SnGe4Se2Te3 (Cm)

The starting structure is that of GeTe (R3m), with 2/5 of the Te replaced by Se and 1/5 of the Ge replaced by Sn in one ordered arrangement.

Method
We optimised the atoms and lattice with plane-wave PBEsol in GPAW, keeping the symmetry. We then ran the hybrid HSE06@PBE (GPAW) on the result. For comparison we relaxed it with the machine-learned potential PET-MAD-S 1.6.

Computing times, on virtual CPUs of a shared server
Method | k-points | One run
PBEsol (GPAW) | 7×7×2 | 4 min on 2 CPUs
HSE06@PBE (GPAW) | 4×4×1 | 71 s on 2 CPUs
PET-MAD-S 1.6 | n/a | under 1 s on 1 CPU
One run is the wall time to compute the 10-atom cell from scratch, at fixed geometry with those k-points, plus any analysis of its bands, orbitals and charges, which differs between methods.

Spin-orbit coupling is left out of the properties listed below, though the crystal holds Te.

Structure
The crystal is monoclinic (Cm). Its primitive cell in extended XYZ format, in Å:
10
Lattice="-3.6454 -2.0595 0.0592 -3.6454 2.0595 0.0592 1.9473 0 -16.8499" pbc="T T T"
Ge -5.329 0 -16.495
Ge -5.065 0 -7.026
Ge -0.362 0 -10.119
Ge -2.86 0 -13.1
Se -2.432 0 -8.508
Se -4.955 0 -11.511
Sn -2.467 0 -3.397
Te -4.7 0 -1.349
Te 0.044 0 -5.354
Te -0.232 0 -14.827

Sn has 6 Te at 3.02 to 3.19 Å.

Properties
Property | Method and value
Band gap (eV) | PBEsol gives 0.20, HSE06@PBE gives 0.30
Formation energy (eV/atom) | PBEsol gives −0.184, PET-MAD-S 1.6 gives −0.119
Volume per atom (Å³) | PBEsol gives 25.25, PET-MAD-S 1.6 gives 27.38
Bulk modulus (GPa) | PET-MAD-S 1.6 gives 28

The PBEsol gap is so narrow that the bands may be crossed or inverted.

Stability
At 0 K, PET-MAD-S 1.6 finds no imaginary vibration in a supercell of 40 atoms.